Trigonal HfW3C2N2 from first principles

This crystal was derived from HfTi3C2N2 (R-3m; itself made from TiN by substitution) by replacing Ti by W.

How was it computed?
We optimised the atoms and lattice with plane-wave PBEsol in our DFT code, keeping the symmetry. For comparison we relaxed it with the hybrid HSE06 (our DFT code) and the machine-learned potential PET-OMat-S.

Computing times, on virtual CPUs of a shared Intel Xeon server
Method | k-points | One run
PBEsol (our DFT code) | 13×13×13 | 1.8 min on 1 CPU
OFR2 (VASP) | 13×13×13 | not given
r2SCAN (our DFT code) | 13×13×13 | 85 s on 1 CPU
HSE06 (our DFT code) | 11×11×11 | 56 s on 16 CPUs
HISS (our DFT code) | 11×11×11 | 51 s on 16 CPUs
PET-OMat-S | n/a | under 1 s on 1 CPU
One run is the wall time to compute the 8-atom cell from scratch, at fixed geometry with those k-points, plus any analysis of its bands, orbitals and charges, which differs between methods.

A machine-learned potential finds that this structure, once disturbed, distorts and gains at least 159 meV per atom. The formation energy's elemental references include diamond-cubic C. HSE06 tends to make a metal's bands too wide and its moments too large, so a GGA is often nearer to measurement. The density of states is a broadened average over interpolated bands, and can be 20% or more from the value at the Fermi level itself.

Where are the atoms?
The crystal is trigonal (R-3m). Its primitive cell in fractional coordinates:
a, b, c = 3.119, 3.119, 10.195 Å; α, β, γ = 98.8°, 90°, 120°
C 0.6203 0.2406 0.8609
C 0.3797 0.7594 0.1391
N 0.1288 0.2576 0.3864
N 0.8712 0.7424 0.6136
W 0.2488 0.4976 0.7464
W 0.7512 0.5024 0.2536
W 0.5 0 0.5
Hf 0 0 0

What does the calculation predict?
Property | PBEsol | HSE06 | PET-OMat-S
Formation energy (eV/atom) | −0.225 | −0.045 | −0.157
Volume per atom (Å³) | 10.57 | 10.59 | 10.85
Bulk modulus (GPa) | 339 | n/a | 313
Density of states at E_F (states/eV per atom) | 0.54 | 0.42 | n/a
Shear modulus (GPa) | 75 | n/a | 85
Debye temperature from elasticity (K) | 338 | n/a | 361

It has no band gap in PBEsol, and the states at the Fermi level are mainly W d. It has none in HSE06 or HISS either.

What is known of its stability?
At 0 K, PBEsol finds no imaginary vibration at the zone centre, though r2SCAN in our DFT code finds it unstable against strain.